Relaxed structures: RuCoNiSi6

Shear strain was applied to RuCoNiSi6 between [11-20] and [0001]. The strain is the decrease of the right angle between them, in hundredths of a radian. Only the atoms relaxed in the strained cells.

RuCoNiSi6 (P3m1), +0.75% shear strain between [11-20] and [0001], relaxed in PBEsol (GPAW):
9
Lattice="1.915 0.0072 3.3169 1.915 0.0072 -3.3169 0.0358 9.5386 0" pbc="T T T"
Si 1.914 0.835 -1.106
Co 1.929 3.099 -1.106
Si 1.938 5.38 -1.106
Ni 3.829 0.091 0
Si 0.016 2.434 0
Si 3.852 7.277 0
Si 1.929 3.891 1.106
Ru 1.938 6.389 1.106
Si 1.949 8.829 1.106

RuCoNiSi6 (P3m1), +1.5% shear strain between [11-20] and [0001], relaxed in PBEsol (GPAW):
9
Lattice="1.915 0.0144 3.3169 1.915 0.0144 -3.3169 0.0715 9.5386 0" pbc="T T T"
Si 1.913 0.842 -1.106
Co 1.944 3.107 -1.105
Si 1.961 5.387 -1.106
Ni 3.828 0.106 0
Si 0.031 2.434 0
Si 3.873 7.291 0
Si 1.942 3.898 1.106
Ru 1.961 6.396 1.105
Si 1.984 8.836 1.106

RuCoNiSi6 (P3m1), +2.25% shear strain between [11-20] and [0001], relaxed in PBEsol (GPAW):
9
Lattice="1.915 0.0216 3.3169 1.915 0.0216 -3.3169 0.1073 9.5386 0" pbc="T T T"
Si 1.912 0.849 -1.106
Co 1.958 3.114 -1.105
Si 1.984 5.394 -1.106
Ni 3.827 0.12 0
Si 0.047 2.435 0
Si 3.894 7.306 -0.001
Si 1.956 3.905 1.106
Ru 1.983 6.404 1.105
Si 2.018 8.844 1.106
